Relaxed structures: InGa7Te3Se5

Shear strain was applied to InGa7Te3Se5 between [11-20] and [0001]. The strain is the decrease of the right angle between them, in hundredths of a radian. Indices refer to the conventional cell of the ordered crystal (P3m1). Only the atoms relaxed in the strained cells.

InGa7Te3Se5 (P3m1), +1.12% shear strain between [11-20] and [0001], relaxed in PBE+D3(BJ) (GPAW):
16
Lattice="1.9621 0.011 3.3984 1.9621 0.011 -3.3984 0.1826 32.6349 0" pbc="T T T"
Ga 1.987 2.971 -1.134
Ga 1.983 5.429 -1.134
Se 2.039 9.668 -1.132
Te 2.022 14.584 -1.132
In 2.076 19.123 -1.134
Ga 2.075 21.742 -1.134
Te 2.13 26.098 -1.131
Te 2.114 31.242 -1.132
Se 1.993 1.853 1.132
Se 1.977 6.54 1.132
Ga 2.033 10.785 1.134
Ga 2.029 13.233 1.134
Se 2.083 17.778 1.132
Se 2.07 22.867 1.131
Ga 2.123 27.452 1.134
Ga 2.122 29.891 1.134

InGa7Te3Se5 (P3m1), +2.25% shear strain between [11-20] and [0001], relaxed in PBE+D3(BJ) (GPAW):
16
Lattice="1.9621 0.0221 3.3984 1.9621 0.0221 -3.3984 0.3668 32.6349 0" pbc="T T T"
Ga 2.012 2.983 -1.138
Ga 2.003 5.441 -1.138
Se 2.116 9.679 -1.128
Te 2.083 14.594 -1.128
In 2.192 19.134 -1.138
Ga 2.189 21.752 -1.138
Te 2.3 26.11 -1.127
Te 2.267 31.253 -1.128
Se 2.023 1.865 1.128
Se 1.991 6.551 1.128
Ga 2.104 10.796 1.138
Ga 2.097 13.244 1.137
Se 2.206 17.789 1.128
Se 2.178 22.877 1.127
Ga 2.286 27.464 1.138
Ga 2.281 29.902 1.138

InGa7Te3Se5 (P3m1), +3.38% shear strain between [11-20] and [0001], relaxed in PBE+D3(BJ) (GPAW):
16
Lattice="1.9621 0.0332 3.3984 1.9621 0.0332 -3.3984 0.5511 32.6349 0" pbc="T T T"
Ga 2.034 2.994 -1.155
Ga 2.02 5.451 -1.155
In 2.311 19.146 -1.154
Ga 2.302 21.764 -1.156
Se 2.197 9.691 -1.11
Te 2.146 14.604 -1.111
Te 2.469 26.122 -1.11
Te 2.417 31.263 -1.11
Se 2.051 1.876 1.11
Se 2.003 6.56 1.11
Se 2.333 17.802 1.112
Se 2.284 22.888 1.109
Ga 2.18 10.807 1.155
Ga 2.167 13.254 1.155
Ga 2.448 27.475 1.155
Ga 2.438 29.913 1.155
